Relaxed structures: In4AlAs5

In In4AlAs5, every As atom was replaced by N, P or Sb. Each began in the structure of In4AlAs5, and the atoms and the lattice relaxed within its symmetry.

In4AlAs5 (R3m), relaxed in LAK (VASP):
{"group": "R3m", "cell": {"a": 4.325, "c": 53.033}, "sites": [["Al", "3a", 0, 0, 0.8497], ["As", "3a", 0, 0, 0.0003], ["As", "3a", 0, 0, 0.1967], ["As", "3a", 0, 0, 0.4016], ["As", "3a", 0, 0, 0.5988], ["As", "3a", 0, 0, 0.803], ["In", "3a", 0, 0, 0.0509], ["In", "3a", 0, 0, 0.2477], ["In", "3a", 0, 0, 0.452], ["In", "3a", 0, 0, 0.6495]]}

In4AlAs5 (R3m), relaxed in LDA (SIESTA):
{"group": "R3m", "cell": {"a": 4.23, "c": 51.766}, "sites": [["Al", "3a", 0, 0, 0.1498], ["As", "3a", 0, 0, 0.1971], ["As", "3a", 0, 0, 0.4013], ["As", "3a", 0, 0, 0.5985], ["As", "3a", 0, 0, 0.8031], ["As", "3a", 0, 0, 0.9999], ["In", "3a", 0, 0, 0.3507], ["In", "3a", 0, 0, 0.548], ["In", "3a", 0, 0, 0.7522], ["In", "3a", 0, 0, 0.9493]]}

In4AlN5 (R3m), relaxed in LDA (SIESTA):
{"group": "R3m", "cell": {"a": 3.421, "c": 42.258}, "sites": [["Al", "3a", 0, 0, 0.1508], ["In", "3a", 0, 0, 0.3513], ["In", "3a", 0, 0, 0.5464], ["In", "3a", 0, 0, 0.754], ["In", "3a", 0, 0, 0.9488], ["N", "3a", 0, 0, 0.1947], ["N", "3a", 0, 0, 0.402], ["N", "3a", 0, 0, 0.597], ["N", "3a", 0, 0, 0.8055], ["N", "3a", 0, 0, 0.9995]]}

In4AlP5 (R3m), relaxed in LDA (SIESTA):
{"group": "R3m", "cell": {"a": 4.084, "c": 50.016}, "sites": [["Al", "3a", 0, 0, 0.8501], ["In", "3a", 0, 0, 0.0507], ["In", "3a", 0, 0, 0.2476], ["In", "3a", 0, 0, 0.4521], ["In", "3a", 0, 0, 0.6492], ["P", "3a", 0, 0, 0.0001], ["P", "3a", 0, 0, 0.1967], ["P", "3a", 0, 0, 0.4016], ["P", "3a", 0, 0, 0.5987], ["P", "3a", 0, 0, 0.8031]]}

In4AlSb5 (R3m), relaxed in LAK (VASP):
{"group": "R3m", "cell": {"a": 4.676, "c": 57.26}, "sites": [["Al", "3a", 0, 0, 0.8498], ["In", "3a", 0, 0, 0.0507], ["In", "3a", 0, 0, 0.2482], ["In", "3a", 0, 0, 0.4517], ["In", "3a", 0, 0, 0.6495], ["Sb", "3a", 0, 0, 0.0002], ["Sb", "3a", 0, 0, 0.1973], ["Sb", "3a", 0, 0, 0.4013], ["Sb", "3a", 0, 0, 0.5989], ["Sb", "3a", 0, 0, 0.8024]]}

In4AlSb5 (R3m), relaxed in LDA (SIESTA):
{"group": "R3m", "cell": {"a": 4.535, "c": 55.446}, "sites": [["Al", "3a", 0, 0, 0.8502], ["In", "3a", 0, 0, 0.0506], ["In", "3a", 0, 0, 0.2482], ["In", "3a", 0, 0, 0.4516], ["In", "3a", 0, 0, 0.6494], ["Sb", "3a", 0, 0, 0.0001], ["Sb", "3a", 0, 0, 0.1975], ["Sb", "3a", 0, 0, 0.4012], ["Sb", "3a", 0, 0, 0.5989], ["Sb", "3a", 0, 0, 0.8024]]}

In4AlP5 (R3m), held on the lattice of In4AlAs5, relaxed in LDA (SIESTA):
{"group": "R3m", "cell": {"a": 4.23, "c": 51.766}, "sites": [["Al", "3a", 0, 0, 0.8497], ["In", "3a", 0, 0, 0.0508], ["In", "3a", 0, 0, 0.2479], ["In", "3a", 0, 0, 0.4521], ["In", "3a", 0, 0, 0.6494], ["P", "3a", 0, 0, 0.0001], ["P", "3a", 0, 0, 0.197], ["P", "3a", 0, 0, 0.4015], ["P", "3a", 0, 0, 0.5987], ["P", "3a", 0, 0, 0.8029]]}
